Relaxed structures: HfZr2Cu

Biaxial strain was applied to HfZr2Cu in the (001) plane. Positive strain is tensile. The atoms and the rest of the lattice relaxed, so that the only stress is the imposed one.

HfZr2Cu (P4/mmm), relaxed in rMS-RPBEl (VASP):
{"group": "P4/mmm", "cell": {"a": 3.17, "c": 7.928}, "sites": [["Cu", "1b", 0, 0, 0.5], ["Hf", "1a", 0, 0, 0], ["Zr", "2h", 0.5, 0.5, 0.2767]]}

HfZr2Cu (P4/mmm), relaxed in r2SCAN+SOC (our DFT code):
{"group": "P4/mmm", "cell": {"a": 3.17, "c": 7.941}, "sites": [["Cu", "1b", 0, 0, 0.5], ["Hf", "1a", 0, 0, 0], ["Zr", "2h", 0.5, 0.5, 0.2772]]}

HfZr2Cu (P4/mmm), relaxed in optB88-vdW (SIESTA):
{"group": "P4/mmm", "cell": {"a": 3.164, "c": 7.925}, "sites": [["Cu", "1b", 0, 0, 0.5], ["Hf", "1a", 0, 0, 0], ["Zr", "2h", 0.5, 0.5, 0.2761]]}

HfZr2Cu (P4/mmm), -0.8% biaxial strain in the (001) plane, relaxed in r2SCAN (our DFT code):
{"group": "P4/mmm", "cell": {"a": 3.146, "c": 8.021}, "sites": [["Cu", "1b", 0, 0, 0.5], ["Hf", "1a", 0, 0, 0], ["Zr", "2h", 0.5, 0.5, 0.2772]]}

HfZr2Cu (P4/mmm), -0.8% biaxial strain in the (001) plane, relaxed in PBEsol (VASP):
{"group": "P4/mmm", "cell": {"a": 3.111, "c": 7.934}, "sites": [["Cu", "1b", 0, 0, 0.5], ["Hf", "1a", 0, 0, 0], ["Zr", "2h", 0.5, 0.5, 0.2763]]}

HfZr2Cu (P4/mmm), -0.8% biaxial strain in the (001) plane, relaxed in LDA (our DFT code):
{"group": "P4/mmm", "cell": {"a": 3.077, "c": 7.855}, "sites": [["Cu", "1b", 0, 0, 0.5], ["Hf", "1a", 0, 0, 0], ["Zr", "2h", 0.5, 0.5, 0.2769]]}

HfZr2Cu (P4/mmm), -0.8% biaxial strain in the (001) plane, relaxed in rMS-RPBEl (VASP):
{"group": "P4/mmm", "cell": {"a": 3.145, "c": 7.997}, "sites": [["Cu", "1b", 0, 0, 0.5], ["Hf", "1a", 0, 0, 0], ["Zr", "2h", 0.5, 0.5, 0.2764]]}

HfZr2Cu (P4/mmm), -0.8% biaxial strain in the (001) plane, relaxed in r2SCAN+SOC (our DFT code):
{"group": "P4/mmm", "cell": {"a": 3.145, "c": 8.013}, "sites": [["Cu", "1b", 0, 0, 0.5], ["Hf", "1a", 0, 0, 0], ["Zr", "2h", 0.5, 0.5, 0.2769]]}

HfZr2Cu (P4/mmm), -0.8% biaxial strain in the (001) plane, relaxed in HSE06 (our DFT code):
{"group": "P4/mmm", "cell": {"a": 3.15, "c": 8.097}, "sites": [["Cu", "1b", 0, 0, 0.5], ["Hf", "1a", 0, 0, 0], ["Zr", "2h", 0.5, 0.5, 0.2751]]}

HfZr2Cu (P4/mmm), -0.8% biaxial strain in the (001) plane, relaxed in optB88-vdW (SIESTA):
{"group": "P4/mmm", "cell": {"a": 3.139, "c": 8.007}, "sites": [["Cu", "1b", 0, 0, 0.5], ["Hf", "1a", 0, 0, 0], ["Zr", "2h", 0.5, 0.5, 0.2758]]}

HfZr2Cu (P4/mmm), +0.8% biaxial strain in the (001) plane, relaxed in r2SCAN (our DFT code):
{"group": "P4/mmm", "cell": {"a": 3.196, "c": 7.877}, "sites": [["Cu", "1b", 0, 0, 0.5], ["Hf", "1a", 0, 0, 0], ["Zr", "2h", 0.5, 0.5, 0.2779]]}

HfZr2Cu (P4/mmm), +0.8% biaxial strain in the (001) plane, relaxed in PBEsol (VASP):
{"group": "P4/mmm", "cell": {"a": 3.161, "c": 7.78}, "sites": [["Cu", "1b", 0, 0, 0.5], ["Hf", "1a", 0, 0, 0], ["Zr", "2h", 0.5, 0.5, 0.2768]]}

HfZr2Cu (P4/mmm), +0.8% biaxial strain in the (001) plane, relaxed in LDA (our DFT code):
{"group": "P4/mmm", "cell": {"a": 3.127, "c": 7.696}, "sites": [["Cu", "1b", 0, 0, 0.5], ["Hf", "1a", 0, 0, 0], ["Zr", "2h", 0.5, 0.5, 0.2774]]}

HfZr2Cu (P4/mmm), +0.8% biaxial strain in the (001) plane, relaxed in rMS-RPBEl (VASP):
{"group": "P4/mmm", "cell": {"a": 3.195, "c": 7.861}, "sites": [["Cu", "1b", 0, 0, 0.5], ["Hf", "1a", 0, 0, 0], ["Zr", "2h", 0.5, 0.5, 0.277]]}

HfZr2Cu (P4/mmm), +0.8% biaxial strain in the (001) plane, relaxed in r2SCAN+SOC (our DFT code):
{"group": "P4/mmm", "cell": {"a": 3.196, "c": 7.867}, "sites": [["Cu", "1b", 0, 0, 0.5], ["Hf", "1a", 0, 0, 0], ["Zr", "2h", 0.5, 0.5, 0.2775]]}

HfZr2Cu (P4/mmm), +0.8% biaxial strain in the (001) plane, relaxed in HSE06 (our DFT code):
{"group": "P4/mmm", "cell": {"a": 3.201, "c": 7.963}, "sites": [["Cu", "1b", 0, 0, 0.5], ["Hf", "1a", 0, 0, 0], ["Zr", "2h", 0.5, 0.5, 0.2762]]}

HfZr2Cu (P4/mmm), +0.8% biaxial strain in the (001) plane, relaxed in optB88-vdW (SIESTA):
{"group": "P4/mmm", "cell": {"a": 3.19, "c": 7.846}, "sites": [["Cu", "1b", 0, 0, 0.5], ["Hf", "1a", 0, 0, 0], ["Zr", "2h", 0.5, 0.5, 0.2763]]}

HfZr2Cu (P4/mmm), +1.6% biaxial strain in the (001) plane, relaxed in r2SCAN (our DFT code):
{"group": "P4/mmm", "cell": {"a": 3.222, "c": 7.8}, "sites": [["Cu", "1b", 0, 0, 0.5], ["Hf", "1a", 0, 0, 0], ["Zr", "2h", 0.5, 0.5, 0.2781]]}

HfZr2Cu (P4/mmm), +1.6% biaxial strain in the (001) plane, relaxed in PBEsol (VASP):
{"group": "P4/mmm", "cell": {"a": 3.186, "c": 7.699}, "sites": [["Cu", "1b", 0, 0, 0.5], ["Hf", "1a", 0, 0, 0], ["Zr", "2h", 0.5, 0.5, 0.2771]]}

HfZr2Cu (P4/mmm), +1.6% biaxial strain in the (001) plane, relaxed in LDA (our DFT code):
{"group": "P4/mmm", "cell": {"a": 3.152, "c": 7.613}, "sites": [["Cu", "1b", 0, 0, 0.5], ["Hf", "1a", 0, 0, 0], ["Zr", "2h", 0.5, 0.5, 0.2776]]}

HfZr2Cu (P4/mmm), +1.6% biaxial strain in the (001) plane, relaxed in rMS-RPBEl (VASP):
{"group": "P4/mmm", "cell": {"a": 3.221, "c": 7.786}, "sites": [["Cu", "1b", 0, 0, 0.5], ["Hf", "1a", 0, 0, 0], ["Zr", "2h", 0.5, 0.5, 0.2772]]}

HfZr2Cu (P4/mmm), +1.6% biaxial strain in the (001) plane, relaxed in r2SCAN+SOC (our DFT code):
{"group": "P4/mmm", "cell": {"a": 3.221, "c": 7.79}, "sites": [["Cu", "1b", 0, 0, 0.5], ["Hf", "1a", 0, 0, 0], ["Zr", "2h", 0.5, 0.5, 0.2778]]}

HfZr2Cu (P4/mmm), +1.6% biaxial strain in the (001) plane, relaxed in HSE06 (our DFT code):
{"group": "P4/mmm", "cell": {"a": 3.227, "c": 7.888}, "sites": [["Cu", "1b", 0, 0, 0.5], ["Hf", "1a", 0, 0, 0], ["Zr", "2h", 0.5, 0.5, 0.2768]]}

HfZr2Cu (P4/mmm), +1.6% biaxial strain in the (001) plane, relaxed in optB88-vdW (SIESTA):
{"group": "P4/mmm", "cell": {"a": 3.215, "c": 7.759}, "sites": [["Cu", "1b", 0, 0, 0.5], ["Hf", "1a", 0, 0, 0], ["Zr", "2h", 0.5, 0.5, 0.2765]]}

HfZr2Cu (P4/mmm), +1.6% biaxial strain in the (001) plane, other dimensions held, relaxed in r2SCAN (our DFT code):
{"group": "P4/mmm", "cell": {"a": 3.222, "c": 7.949}, "sites": [["Cu", "1b", 0, 0, 0.5], ["Hf", "1a", 0, 0, 0], ["Zr", "2h", 0.5, 0.5, 0.2778]]}

HfZr2Cu (P4/mmm), +1.6% biaxial strain in the (001) plane, other dimensions held, relaxed in PBEsol (VASP):
{"group": "P4/mmm", "cell": {"a": 3.186, "c": 7.86}, "sites": [["Cu", "1b", 0, 0, 0.5], ["Hf", "1a", 0, 0, 0], ["Zr", "2h", 0.5, 0.5, 0.2767]]}

HfZr2Cu (P4/mmm), +1.6% biaxial strain in the (001) plane, other dimensions held, relaxed in LDA (our DFT code):
{"group": "P4/mmm", "cell": {"a": 3.152, "c": 7.776}, "sites": [["Cu", "1b", 0, 0, 0.5], ["Hf", "1a", 0, 0, 0], ["Zr", "2h", 0.5, 0.5, 0.2773]]}

HfZr2Cu (P4/mmm), +1.6% biaxial strain in the (001) plane, other dimensions held, relaxed in rMS-RPBEl (VASP):
{"group": "P4/mmm", "cell": {"a": 3.221, "c": 7.93}, "sites": [["Cu", "1b", 0, 0, 0.5], ["Hf", "1a", 0, 0, 0], ["Zr", "2h", 0.5, 0.5, 0.2769]]}

HfZr2Cu (P4/mmm), +1.6% biaxial strain in the (001) plane, other dimensions held, relaxed in r2SCAN+SOC (our DFT code):
{"group": "P4/mmm", "cell": {"a": 3.221, "c": 7.942}, "sites": [["Cu", "1b", 0, 0, 0.5], ["Hf", "1a", 0, 0, 0], ["Zr", "2h", 0.5, 0.5, 0.2775]]}

HfZr2Cu (P4/mmm), +1.6% biaxial strain in the (001) plane, other dimensions held, relaxed in HSE06 (our DFT code):
{"group": "P4/mmm", "cell": {"a": 3.227, "c": 8.032}, "sites": [["Cu", "1b", 0, 0, 0.5], ["Hf", "1a", 0, 0, 0], ["Zr", "2h", 0.5, 0.5, 0.276]]}

HfZr2Cu (P4/mmm), +1.6% biaxial strain in the (001) plane, other dimensions held, relaxed in optB88-vdW (SIESTA):
{"group": "P4/mmm", "cell": {"a": 3.215, "c": 7.925}, "sites": [["Cu", "1b", 0, 0, 0.5], ["Hf", "1a", 0, 0, 0], ["Zr", "2h", 0.5, 0.5, 0.2762]]}
